Relaxed structures: GeSiO4

In GeSiO4 at 12 GPa, every Ge atom was replaced by Ti or Sn. Each began in the structure of GeSiO4, and the atoms and the lattice relaxed at 12 GPa within its symmetry.

TiSiO4 (C2), at 12 GPa, relaxed in PBE (Quantum ESPRESSO):
{"group": "C2", "cell": {"a": 4.347, "b": 8.89, "c": 7.863, "beta": 94.32}, "sites": [["O", "2a", 0, 0.6233, 0], ["O", "2b", 0, 0.3883, 0.5], ["O", "4c", 0.0392, 0.3105, 0.1762], ["O", "4c", 0.0959, 0.9882, 0.2599], ["O", "4c", 0.0959, 0.6982, 0.3485], ["Si", "4c", 0.193, 0.3456, 0.6753], ["Ti", "4c", 0.2027, 0.6517, 0.8131]]}

SnSiO4 (C2), at 12 GPa, relaxed in PBE (Quantum ESPRESSO):
{"group": "C2", "cell": {"a": 5.044, "b": 9.131, "c": 6.553, "beta": 98.11}, "sites": [["O", "2a", 0, 0.6795, 0], ["O", "2b", 0, 0.4358, 0.5], ["O", "4c", 0.074, 0.2982, 0.1822], ["O", "4c", 0.1265, 0.9625, 0.2061], ["O", "4c", 0.2049, 0.6968, 0.411], ["Si", "4c", 0.1647, 0.3389, 0.693], ["Sn", "4c", 0.1632, 0.6459, 0.7514]]}
